YCo9Si4 (I4/mcm)

The starting structure is Materials Project mp-1193464.

Method
VASP relaxed the atoms and the lattice in PBE, with PBE PAW potentials (Si, Co, Y_sv), a 520 eV cutoff, Gaussian smearing of 0.1 eV and 5×5×5 k-points along the computed cell's own vectors. The spins are collinear and spin–orbit coupling is left out, so no moment has an orbital part. An atom's moment is the part within a sphere round it, so the atoms' moments needn't add up to the cell's. In a test, such moments on V to Ni lay typically 0.2 to 0.4 μB from measured ordered moments. In a test, a search of spin orders like the one below ended with antiparallel spins for three in four known antiferromagnets, and with parallel ones for seven in eight ferromagnets.

Computing times, on virtual CPUs of a shared Intel Xeon server
Method | k-points | Work | Runs | Total CPU time
PBE (VASP) | 5×5×5 | 1 cell of 28 atoms, relaxed | 4 | 6.3 h
A total includes any relaxation, mostly from another method's geometry, and further runs for band edges, spin states, other properties or references, whose cells and meshes can differ.

The PBE formation energy is against the pure elements, each relaxed by the same method, and has no fitted corrections. In a test on known compounds, such values lay typically 0.05 eV per atom from measured enthalpies, and over 0.18 in one case of ten. It doesn't show whether the crystal is stable against other compounds.

Structure
The crystal is tetragonal, I4/mcm (No. 140), with a = 7.694 Å, c = 11.428 Å. These and the sites are of the conventional cell, and the computed one has 28 atoms.

Element | Site | Position | Spin moment in PBE (μB)
Si | 16l | 0.1679, 0.3321, 0.1222 | −0.02
Co | 16k | 0.1979, 0.0703, 0 | 0.94
Co | 16l | 0.3684, 0.1316, 0.1806 | 0.31
Co | 4d | 0, 1/2, 0 | 0.33
Y | 4a | 0, 0, 1/4 | −0.07

Results
Property | Method and value
Net spin moment of the 28-atom cell | PBE gives 9.93 μB
Formation energy | PBE gives −0.491 eV/atom
Volume | PBE gives 12.08 Å³ per atom

In PBE the state given has parallel spins, and no gap or one of under 0.1 eV. Its spins started with sizes of 2.5 μB on Co. The crystal was first relaxed from a start with parallel spins, and two other patterns of signs were then tried at that geometry. The first state is the one given. The nearest other had antiparallel spins that cancel, and lay 4 meV per atom of Co above it. So small a difference leaves the true order open. The relaxation kept the symmetry of the atoms and their starting spins. Any distortions of under 0.02 Å were then averaged out.

Experiment
The measured lattice constant a is 7.754 Å at 295 K (Michor et al., 2004), while PBE gives 7.694 Å. The measured lattice constant c is 11.487 Å at 295 K (Michor et al., 2004), while PBE gives 11.428 Å. The measured saturation moment per atom is 0.1143 μB at 2 K (Michor et al., 2004; it includes the orbital moment), while PBE gives 0.35 μB.